Relaxed structures: Cd2SbAuTe5

One point defect at a time was put into Cd2SbAuTe5: Cd-on-Sb antisite; Te-on-Sb antisite; Te-on-Au antisite. The perfect cell has 36 atoms. Its lattice was held, and the atoms relaxed.

Cd2SbAuTe5 (P3m1), relaxed in PBE+D3(BJ) (VASP):
{"group": "P3m1", "cell": {"a": 4.215, "c": 16.065}, "sites": [["Au", "1a", 0, 0, 0.3277], ["Cd", "1b", "1/3", "2/3", 0.1149], ["Cd", "1c", "2/3", "1/3", 0.8983], ["Sb", "1a", 0, 0, 0.6655], ["Te", "1a", 0, 0, 0.006], ["Te", "1b", "1/3", "2/3", 0.4153], ["Te", "1b", "1/3", "2/3", 0.788], ["Te", "1c", "2/3", "1/3", 0.2296], ["Te", "1c", "2/3", "1/3", 0.5548]]}

A neutral Cd-on-Sb antisite in Cd2SbAuTe5 (P3m1), 36-atom cell, relaxed in PBE+D3(BJ) (VASP):
{"group": "P3m1", "cell": {"a": 8.431, "c": 16.065}, "sites": [["Au", "1a", 0, 0, 0.6729], ["Au", "3d", 0.5012, 0.0023, 0.6707], ["Cd", "1a", 0, 0, 0.3336], ["Cd", "1b", "1/3", "2/3", 0.109], ["Cd", "1c", "2/3", "1/3", 0.8881], ["Cd", "3d", 0.1686, 0.3371, 0.8848], ["Cd", "3d", 0.3305, 0.1653, 0.1019], ["Sb", "3d", 0.5009, 0.0017, 0.3356], ["Te", "1a", 0, 0, 0.9905], ["Te", "1b", "1/3", "2/3", 0.4457], ["Te", "1b", "1/3", "2/3", 0.7683], ["Te", "1c", "2/3", "1/3", 0.2131], ["Te", "1c", "2/3", "1/3", 0.5805], ["Te", "3d", 0.0029, 0.5015, 0.9954], ["Te", "3d", 0.1629, 0.3259, 0.2153], ["Te", "3d", 0.1657, 0.3313, 0.5832], ["Te", "3d", 0.3305, 0.1652, 0.4438], ["Te", "3d", 0.3357, 0.1678, 0.7689]]}

A neutral Te-on-Sb antisite in Cd2SbAuTe5 (P3m1), 36-atom cell, relaxed in PBE+D3(BJ) (VASP):
{"group": "P3m1", "cell": {"a": 8.431, "c": 16.065}, "sites": [["Au", "1a", 0, 0, 0.6733], ["Au", "3d", 0.0004, 0.5002, 0.6727], ["Cd", "1b", "1/3", "2/3", 0.1006], ["Cd", "1c", "2/3", "1/3", 0.8856], ["Cd", "3d", 0.1675, 0.335, 0.8851], ["Cd", "3d", 0.3329, 0.1664, 0.1022], ["Sb", "3d", 0.0013, 0.5007, 0.334], ["Te", "1a", 0, 0, 0.3382], ["Te", "1a", 0, 0, 0.9893], ["Te", "1b", "1/3", "2/3", 0.4459], ["Te", "1b", "1/3", "2/3", 0.779], ["Te", "1c", "2/3", "1/3", 0.2143], ["Te", "1c", "2/3", "1/3", 0.5721], ["Te", "3d", 0.1681, 0.3362, 0.5868], ["Te", "3d", 0.1685, 0.337, 0.2098], ["Te", "3d", 0.3384, 0.1692, 0.4477], ["Te", "3d", 0.3391, 0.1696, 0.7672], ["Te", "3d", 0.5015, 0.003, 0.995]]}

A neutral Te-on-Au antisite in Cd2SbAuTe5 (P3m1), 36-atom cell, relaxed in PBE+D3(BJ) (VASP):
{"group": "P3m1", "cell": {"a": 8.431, "c": 16.065}, "sites": [["Au", "3d", 0.5009, 0.0018, 0.6734], ["Cd", "1b", "1/3", "2/3", 0.1073], ["Cd", "1c", "2/3", "1/3", 0.8968], ["Cd", "3d", 0.1671, 0.3342, 0.8846], ["Cd", "3d", 0.3299, 0.1649, 0.1007], ["Sb", "1a", 0, 0, 0.3339], ["Sb", "3d", 0.5031, 0.0062, 0.3314], ["Te", "1a", 0, 0, 0.6701], ["Te", "1a", 0, 0, 0.9936], ["Te", "1b", "1/3", "2/3", 0.4373], ["Te", "1b", "1/3", "2/3", 0.7698], ["Te", "1c", "2/3", "1/3", 0.2068], ["Te", "1c", "2/3", "1/3", 0.586], ["Te", "3d", 0.0059, 0.5029, 0.9964], ["Te", "3d", 0.1655, 0.3311, 0.2118], ["Te", "3d", 0.1749, 0.3498, 0.5784], ["Te", "3d", 0.3362, 0.1681, 0.443], ["Te", "3d", 0.3512, 0.1756, 0.7797]]}
